Relaxed structures: AuCuIn2

In AuCuIn2, every Cu atom was replaced by Co, Ni, Pd or Ag. Each began in the structure of AuCuIn2, and the atoms and the lattice relaxed within its symmetry.

AuAgIn2 (P3m1), held on the lattice of AuCuIn2, relaxed in PBEsol (VASP):
{"group": "P3m1", "cell": {"a": 3.204, "c": 8.734}, "sites": [["Ag", "1a", 0, 0, 0.9915], ["Au", "1c", "2/3", "1/3", 0.7566], ["In", "1a", 0, 0, 0.5171], ["In", "1b", "1/3", "2/3", 0.2349]]}
